Relaxed structures: Zn4SSeTe2

One point defect at a time was put into Zn4SSeTe2: Te-on-S antisite; S-on-Se antisite; Te vacancy (site 1 of 2). The perfect cell has 32 atoms. Its lattice was held, and the atoms relaxed.

A neutral Te-on-S antisite in Zn4SSeTe2 (I-4), 32-atom cell, relaxed in r2SCAN (VASP):
{"group": "I-4", "cell": {"a": 8.23, "c": 23.23}, "sites": [["S", "2a", 0, 0, 0], ["S", "2b", 0, 0, 0.5], ["S", "2c", 0, 0.5, 0.25], ["Se", "8g", 0.2431, 0.2548, 0.3774], ["Te", "2d", 0, 0.5, 0.75], ["Te", "4e", 0, 0, 0.2503], ["Te", "4f", 0, 0.5, 0.5036], ["Te", "8g", 0.2464, 0.7464, 0.3766], ["Zn", "8g", 0.0104, 0.7655, 0.0581], ["Zn", "8g", 0.0109, 0.2715, 0.3107], ["Zn", "8g", 0.0115, 0.7728, 0.5616], ["Zn", "8g", 0.0151, 0.2512, 0.8173]]}

A neutral Te-on-S antisite in Zn4SSeTe2 (I-4), 32-atom cell, relaxed in PBEsol (VASP):
{"group": "I-4", "cell": {"a": 8.18, "c": 23.076}, "sites": [["S", "2a", 0, 0, 0], ["S", "2b", 0, 0, 0.5], ["S", "2c", 0, 0.5, 0.25], ["Se", "8g", 0.2425, 0.2553, 0.3775], ["Te", "2d", 0, 0.5, 0.75], ["Te", "4e", 0, 0, 0.2503], ["Te", "4f", 0, 0.5, 0.5041], ["Te", "8g", 0.246, 0.7463, 0.3766], ["Zn", "8g", 0.01, 0.7653, 0.0577], ["Zn", "8g", 0.0109, 0.2717, 0.3104], ["Zn", "8g", 0.0115, 0.7736, 0.5618], ["Zn", "8g", 0.0151, 0.251, 0.8174]]}

A neutral S-on-Se antisite in Zn4SSeTe2 (I-4), 32-atom cell, relaxed in r2SCAN (VASP):
{"group": "I-4", "cell": {"a": 8.23, "c": 23.23}, "sites": [["S", "2b", 0, 0, 0.5], ["S", "8g", 0.2475, 0.2479, 0.624], ["Se", "2a", 0, 0, 0], ["Se", "2c", 0, 0.5, 0.25], ["Se", "2d", 0, 0.5, 0.75], ["Te", "4e", 0, 0, 0.2485], ["Te", "4f", 0, 0.5, 0.5003], ["Te", "8g", 0.2485, 0.7514, 0.6243], ["Zn", "8g", 0.019, 0.2303, 0.5615], ["Zn", "8g", 0.0203, 0.7395, 0.3138], ["Zn", "8g", 0.0205, 0.239, 0.0641], ["Zn", "8g", 0.0209, 0.7361, 0.8154]]}

A neutral S-on-Se antisite in Zn4SSeTe2 (I-4), 32-atom cell, relaxed in PBEsol (VASP):
{"group": "I-4", "cell": {"a": 8.18, "c": 23.076}, "sites": [["S", "2b", 0, 0, 0.5], ["S", "8g", 0.2471, 0.2478, 0.624], ["Se", "2a", 0, 0, 0], ["Se", "2c", 0, 0.5, 0.25], ["Se", "2d", 0, 0.5, 0.75], ["Te", "4e", 0, 0, 0.2485], ["Te", "4f", 0, 0.5, 0.5003], ["Te", "8g", 0.2486, 0.7513, 0.6244], ["Zn", "8g", 0.0189, 0.2301, 0.5616], ["Zn", "8g", 0.0205, 0.7395, 0.3138], ["Zn", "8g", 0.0209, 0.239, 0.0642], ["Zn", "8g", 0.0213, 0.7361, 0.8154]]}

A neutral Te vacancy (site 1 of 2) in Zn4SSeTe2 (I-4), 32-atom cell, relaxed in r2SCAN (VASP):
31
Lattice="5.8194 -5.8194 0 -5.8194 -5.8194 0 0 -5.8194 -11.6149" pbc="T T T"
Te -0.002 -11.597 -11.584
Se 2.846 -8.728 -11.546
Zn -0.746 -7.379 -11.049
Zn -1.614 -13.054 -10.155
Zn 1.689 -10.29 -9.966
Zn -3.844 -9.926 -9.849
Te -0.022 -8.68 -8.775
Te -0.031 -14.605 -8.696
S -2.901 -11.667 -8.684
S 2.99 -11.727 -8.745
Zn 1.549 -12.879 -7.352
Zn 4.219 -10.447 -7.286
Zn -1.48 -10.338 -7.292
Zn 1.427 -7.101 -7.263
Se -0.007 -11.662 -5.83
Te -2.953 -8.754 -5.8
Te 2.87 -8.739 -5.788
Se -0.071 -5.836 -5.739
Zn 1.244 -10.175 -4.302
Zn 4.574 -7.381 -4.33
Zn -1.398 -7.312 -4.262
Zn 1.239 -4.334 -4.286
S -0.027 -8.713 -2.88
Te 2.933 -5.862 -2.881
S -0.042 -2.959 -2.888
Te -3.129 -5.921 -2.754
Zn -1.714 -9.717 -1.692
Zn -1.479 -4.267 -1.563
Zn 1.361 -7.438 -1.426
Zn -4.834 -7.33 -1.135
Se 2.954 -8.707 -0.046

A neutral Te vacancy (site 1 of 2) in Zn4SSeTe2 (I-4), 32-atom cell, relaxed in PBEsol (VASP):
31
Lattice="5.7845 -5.7845 0 -5.7845 -5.7845 0 0 -5.7845 -11.5379" pbc="T T T"
Te 0.002 -11.516 -11.508
Se 2.809 -8.663 -11.468
Zn -0.763 -7.309 -10.948
Zn -1.606 -12.968 -10.09
Zn 1.696 -10.239 -9.897
Zn -3.837 -9.87 -9.785
S 3.023 -11.681 -8.725
Te -0.017 -8.642 -8.719
Te -0.035 -14.5 -8.626
S -2.893 -11.604 -8.624
Zn 1.57 -12.797 -7.321
Zn -1.478 -10.284 -7.252
Zn 4.198 -10.387 -7.243
Zn 1.412 -7.063 -7.209
Se 0.012 -11.592 -5.807
Te -2.933 -8.704 -5.764
Te 2.857 -8.692 -5.751
Se -0.077 -5.803 -5.695
Zn 1.237 -10.115 -4.267
Zn 4.565 -7.335 -4.316
Zn 1.228 -4.305 -4.255
Zn -1.396 -7.273 -4.218
S -0.03 -8.669 -2.859
Te 2.912 -5.837 -2.878
S -0.038 -2.931 -2.859
Te -3.114 -5.89 -2.724
Zn -1.715 -9.67 -1.674
Zn -1.478 -4.231 -1.548
Zn 1.344 -7.395 -1.425
Zn -4.818 -7.281 -1.121
Se 2.933 -8.64 -0.041
